Relaxed structures: Mg5S3Se2

In Mg5S3Se2, a fraction x of the Se atoms was replaced by Te. Every composition used one cell of 10 atoms with 2 of these sites, and the atoms and the lattice relaxed.

Mg5S3Se2 (Immm), relaxed in HSE06:
{"group": "Immm", "cell": {"a": 3.744, "b": 5.311, "c": 18.767}, "sites": [["Mg", "2c", 0, 0, 0.5], ["Mg", "4i", 0, 0, 0.096], ["Mg", "4i", 0, 0, 0.3061], ["S", "2b", 0, 0.5, 0.5], ["S", "4j", 0, 0.5, 0.0967], ["Se", "4j", 0, 0.5, 0.3008]]}

Mg5S3Se2 (Immm), relaxed in r2SCAN:
{"group": "Immm", "cell": {"a": 3.751, "b": 5.319, "c": 18.795}, "sites": [["Mg", "2c", 0, 0, 0.5], ["Mg", "4i", 0, 0, 0.0961], ["Mg", "4i", 0, 0, 0.3058], ["S", "2b", 0, 0.5, 0.5], ["S", "4j", 0, 0.5, 0.0968], ["Se", "4j", 0, 0.5, 0.3009]]}

Mg5S3TeSe (Imm2), relaxed in HSE06:
{"group": "Imm2", "cell": {"a": 3.802, "b": 5.437, "c": 19.165}, "sites": [["Mg", "2a", 0, 0, 0.0985], ["Mg", "2a", 0, 0, 0.3081], ["Mg", "2a", 0, 0, 0.4981], ["Mg", "2a", 0, 0, 0.6839], ["Mg", "2a", 0, 0, 0.9129], ["S", "2b", 0, 0.5, 0.0931], ["S", "2b", 0, 0.5, 0.503], ["S", "2b", 0, 0.5, 0.9058], ["Se", "2b", 0, 0.5, 0.6969], ["Te", "2b", 0, 0.5, 0.2997]]}

Mg5S3TeSe (Imm2), relaxed in PBEsol:
{"group": "Imm2", "cell": {"a": 3.792, "b": 5.42, "c": 19.105}, "sites": [["Mg", "2a", 0, 0, 0.0985], ["Mg", "2a", 0, 0, 0.3081], ["Mg", "2a", 0, 0, 0.4981], ["Mg", "2a", 0, 0, 0.6838], ["Mg", "2a", 0, 0, 0.9128], ["S", "2b", 0, 0.5, 0.0928], ["S", "2b", 0, 0.5, 0.5033], ["S", "2b", 0, 0.5, 0.9056], ["Se", "2b", 0, 0.5, 0.6975], ["Te", "2b", 0, 0.5, 0.2995]]}

Mg5S3TeSe (Imm2), relaxed in r2SCAN:
{"group": "Imm2", "cell": {"a": 3.81, "b": 5.448, "c": 19.202}, "sites": [["Mg", "2a", 0, 0, 0.0984], ["Mg", "2a", 0, 0, 0.3078], ["Mg", "2a", 0, 0, 0.4982], ["Mg", "2a", 0, 0, 0.6842], ["Mg", "2a", 0, 0, 0.9128], ["S", "2b", 0, 0.5, 0.0933], ["S", "2b", 0, 0.5, 0.503], ["S", "2b", 0, 0.5, 0.9058], ["Se", "2b", 0, 0.5, 0.6967], ["Te", "2b", 0, 0.5, 0.2999]]}

Mg5S3Te2 (Immm), relaxed in PBEsol:
{"group": "Immm", "cell": {"a": 3.844, "b": 5.512, "c": 19.526}, "sites": [["Mg", "2c", 0, 0, 0.5], ["Mg", "4i", 0, 0, 0.0902], ["Mg", "4i", 0, 0, 0.3194], ["S", "2b", 0, 0.5, 0.5], ["S", "4j", 0, 0.5, 0.0905], ["Te", "4j", 0, 0.5, 0.3003]]}
